Relaxed structures: IrCoCu2Al4

The amount of Ge in IrCoCu2Al4 was varied, by putting it in place of one Al atom (next to 4 Cu and 4 Ir) in cells of 32, 16 and 8 atoms. In each cell the atoms and the lattice relaxed.

IrCoCu2Al4 (P4mm), spin-polarized, relaxed in PBEsol (VASP):
{"group": "P4mm", "cell": {"a": 2.945, "c": 11.639}, "sites": [["Al", "1a", 0, 0, 0.2469], ["Al", "1a", 0, 0, 0.5003], ["Al", "1a", 0, 0, 0.7617], ["Al", "1a", 0, 0, 0.9914], ["Co", "1b", 0.5, 0.5, 0.8799], ["Cu", "1b", 0.5, 0.5, 0.1202], ["Cu", "1b", 0.5, 0.5, 0.3723], ["Ir", "1b", 0.5, 0.5, 0.6273]]}

Ge substituting for Al (next to 4 Cu and 4 Ir) in IrCoCu2Al4 (P4mm), 6.25% Ge, spin-polarized, relaxed in PBEsol (VASP):
{"group": "I4mm", "cell": {"a": 5.915, "c": 23.193}, "sites": [["Al", "2a", 0, 0, 0.1238], ["Al", "2a", 0, 0, 0.3821], ["Al", "2a", 0, 0, 0.4965], ["Al", "2a", 0, 0, 0.6219], ["Al", "2a", 0, 0, 0.751], ["Al", "2a", 0, 0, 0.8808], ["Al", "2a", 0, 0, 0.9961], ["Al", "4b", 0, 0.5, 0.1237], ["Al", "4b", 0, 0.5, 0.2498], ["Al", "4b", 0, 0.5, 0.3814], ["Al", "4b", 0, 0.5, 0.4962], ["Co", "8c", 0.25, 0.25, 0.9403], ["Cu", "8c", 0.2433, 0.2433, 0.6852], ["Cu", "8c", 0.2492, 0.2492, 0.0605], ["Ge", "2a", 0, 0, 0.2466], ["Ir", "8c", 0.2488, 0.2488, 0.3137]]}

Ge substituting for Al (next to 4 Cu and 4 Ir) in IrCoCu2Al4 (P4mm), 12.5% Ge, spin-polarized, relaxed in PBEsol (VASP):
16
Lattice="2.9179 -2.9179 0 2.9179 2.9179 0 -2.9179 0 11.9972" pbc="T T T"
Cu 1.459 -1.459 1.435
Cu 1.459 1.459 1.435
Al 0 0 2.908
Al 2.918 0 2.956
Cu 1.459 -1.459 4.41
Cu 1.459 1.459 4.41
Ge 0 0 5.983
Al 2.918 0 6.035
Ir 1.459 -1.459 7.577
Ir 1.459 1.459 7.577
Al 0 0 9.175
Al 2.918 0 9.174
Co 1.459 -1.459 10.563
Co 1.459 1.459 10.563
Al 0 0 11.884
Al 2.918 0 11.89

Ge substituting for Al (next to 4 Cu and 4 Ir) in IrCoCu2Al4 (P4mm), 25% Ge, spin-polarized, relaxed in PBEsol (VASP):
8
Lattice="-2.9043 0 0 0 -2.9043 0 0 0 12.3317" pbc="T T T"
Cu -1.452 -1.452 1.404
Al 0 0 2.946
Cu -1.452 -1.452 4.48
Ge 0 0 6.223
Ir -1.452 -1.452 7.897
Al 0 0 9.472
Co -1.452 -1.452 10.871
Al 0 0 12.199
